Crystal record: Ba2AgAuO4 (C2/m)

Ba2AgAuO4 was derived from SrAuO2 (C2/m) by replacing 50% of the Au by Ag in an ordered pattern, then replacing Sr by Ba.

Method
The geometry is from r2SCAN (our DFT code, 500 eV cutoff) under symmetry constraints. Values from the hybrid HSE06 (VASP), PBEsol (our DFT code) and the machine-learned potential SevenNet-l3i5 follow a separate relaxation.

Computing times, on virtual CPUs of a shared AMD EPYC server
Method | k-points | One run
r2SCAN (our DFT code) | 5×5×7 | 67 s on 1 CPU
PBEsol (our DFT code) | 5×5×7 | 44 s on 1 CPU
r2SCAN+D4 (our DFT code) | 5×5×7 | 33 s on 1 CPU
OFR2 (VASP) | 5×5×7 | not given
HSE06 (VASP) | 3×3×4 | not given
SevenNet-l3i5 | n/a | under 1 s on 1 CPU
One run is the wall time to compute the 8-atom cell from scratch, at fixed geometry with those k-points, plus any analysis of its bands, orbitals and charges, which differs between methods. Semilocal runs correct the energies, forces and stresses of HSE06 (VASP) for a coarse k-mesh, and a single run's time leaves them out.

The HSE06 k-mesh is coarse, which can put its gap about 0.05 eV off.

Structure
data_Ba2AgAuO4
_symmetry_space_group_name_H-M 'C2/m'
_symmetry_Int_Tables_number 12
_cell_length_a 7.364
_cell_length_b 10.168
_cell_length_c 3.838
_cell_angle_alpha 90
_cell_angle_beta 90.18
_cell_angle_gamma 90
loop_
_atom_site_label
_atom_site_fract_x
_atom_site_fract_y
_atom_site_fract_z
O1 0 0.1983 0.5
O2 0.2535 0 0.2715
Ba1 0.25 0.25 0
Ag1 0 0 0.5
Au1 0 0.5 0.5

Ba has 6 O at 2.71 to 2.75 Å; Ag has 4 O at 2.02 to 2.07 Å.

Stability
At 0 K, r2SCAN finds no imaginary vibration at the zone centre.

Properties
Property | Method and value
Band gap (eV) | r2SCAN gives 0.95, HSE06 gives 2.14, PBEsol gives 0.60
Formation energy (eV/atom) | r2SCAN gives −1.573, HSE06 gives −1.401, PBEsol gives −1.466, SevenNet-l3i5 gives −1.401
Volume per atom (Å³) | r2SCAN gives 17.96, HSE06 gives 17.91, PBEsol gives 17.49, SevenNet-l3i5 gives 18.88
Bulk modulus (GPa) | PBEsol gives 81, SevenNet-l3i5 gives 68
Harmonic-mean electron mass (m_e) | r2SCAN gives 0.725, HSE06 gives 0.718, PBEsol gives 0.622
Harmonic-mean hole mass (m_e) | PBEsol gives 1.30
Shear modulus (GPa) | PBEsol gives 26, SevenNet-l3i5 gives 22

In r2SCAN the gap is indirect; the valence edge is mainly O p; the conduction edge is mainly O p and Ag d.